Orthorhombic TaW3Te8 from first principles

This crystal was modelled from TaW3Se8 (Imm2; itself made from WSe2 by substitution) by replacing Se by Te.

VASP relaxed the cell in rev-vdW-DF2, with PBE PAW potentials (Te, Ta_pv, W_sv), a 450 eV cutoff, Gaussian smearing of 0.1 eV.

Computing times, on virtual CPUs of a shared server
Method | k-points | One run
rev-vdW-DF2 (VASP) | 8×8×8 | 2.7 min on 12 CPUs
r2SCAN+rVV10 (VASP) | 8×8×8 | 4.6 min on 16 CPUs
One run is the wall time to compute the 12-atom cell from scratch, at fixed geometry with those k-points, plus any analysis of its bands, orbitals and charges, which differs between methods.

The density of states is a broadened average over interpolated bands, and can be 20% or more from the value at the Fermi level itself. The orbitals' densities at the program's own Fermi level add up to more than the rev-vdW-DF2 density of states. Two such values in three are over 10% too low, and some by half.

Orthorhombic, Imm2 (No. 44), with a = 3.574 Å, b = 27.949 Å, c = 6.184 Å
Te 4d (0, 0.0681, 0.335), 4d (0, 0.1853, 0.667), 4d (0, 0.3147, 0.666), 4d (0, 0.4365, 0.331)
Ta 2b (1/2, 0, 0.183)
W 2a (0, 0, 0.651), 4d (0, 0.2500, 0.333)

Property | rev-vdW-DF2
Formation energy (eV/atom) | −0.112
Volume per atom (Å³) | 25.74
Density of states within 0.4 eV of E_F (states/eV per atom) | 0.31

It has no band gap in rev-vdW-DF2, and the states at the Fermi level are mainly W d, Ta d and Te p.